Relaxed structures: Al2O3

Films of Al2O3 with (100) faces were cut to different thicknesses. Each has the bulk's composition, and bare surfaces. The in-plane lattice was held at the bulk's, and all atoms relaxed.

The (100) surface of Al2O3 (C2/m), 5.8 Å film, relaxed in r2SCAN (VASP):
10
Lattice="2.909 0 0 0 5.6188 0 0 0 17.0188" pbc="T T F"
O 1.455 1.625 6.568
O 1.455 4.05 6.568
Al 0 2.838 6.848
Al 1.455 0.028 7.343
O 0 0.028 8.34
O 0 2.838 8.679
Al 1.455 2.838 9.676
Al 0 0.028 10.171
O 1.455 1.241 10.451
O 1.455 4.435 10.451

The (100) surface of Al2O3 (C2/m), 11.6 Å film, relaxed in r2SCAN (VASP):
20
Lattice="2.909 0 0 0 5.6188 0 0 0 22.8048" pbc="T T F"
O 1.455 1.612 6.623
O 1.455 4.056 6.601
Al 0 2.838 6.857
Al 1.455 0.019 7.431
O 0 0.004 8.442
O 0 2.86 8.676
Al 1.455 2.827 9.646
Al 0 0.082 10.324
O 1.455 1.261 10.419
O 1.455 4.378 10.522
O 0 5.54 12.283
O 0 3.038 12.385
Al 1.455 4.217 12.481
Al 0 1.472 13.159
O 1.455 1.439 14.129
O 1.455 4.296 14.363
Al 0 4.28 15.374
Al 1.455 1.462 15.948
O 0 0.244 16.204
O 0 2.687 16.182

The (100) surface of Al2O3 (C2/m), 17.4 Å film, relaxed in r2SCAN (VASP):
30
Lattice="2.909 0 0 0 5.6188 0 0 0 28.5909" pbc="T T F"
O 1.455 4.057 6.631
O 1.455 1.613 6.656
Al 0 2.839 6.887
Al 1.455 0.019 7.464
O 0 0.001 8.476
O 0 2.864 8.705
Al 1.455 2.827 9.672
Al 0 0.093 10.361
O 1.455 1.261 10.44
O 1.455 4.373 10.56
O 0 5.548 12.317
O 0 3.021 12.442
Al 1.455 4.21 12.495
Al 0 1.461 13.25
O 1.455 1.414 14.233
O 1.455 4.319 14.358
Al 0 4.272 15.341
Al 1.455 1.523 16.096
O 0 2.712 16.149
O 0 0.185 16.274
O 1.455 1.36 18.031
Al 0 0.021 18.23
O 1.455 4.472 18.151
Al 1.455 2.906 18.919
O 0 2.868 19.886
O 0 0.113 20.115
Al 1.455 0.094 21.127
Al 0 2.894 21.704
O 1.455 4.12 21.935
O 1.455 1.676 21.96
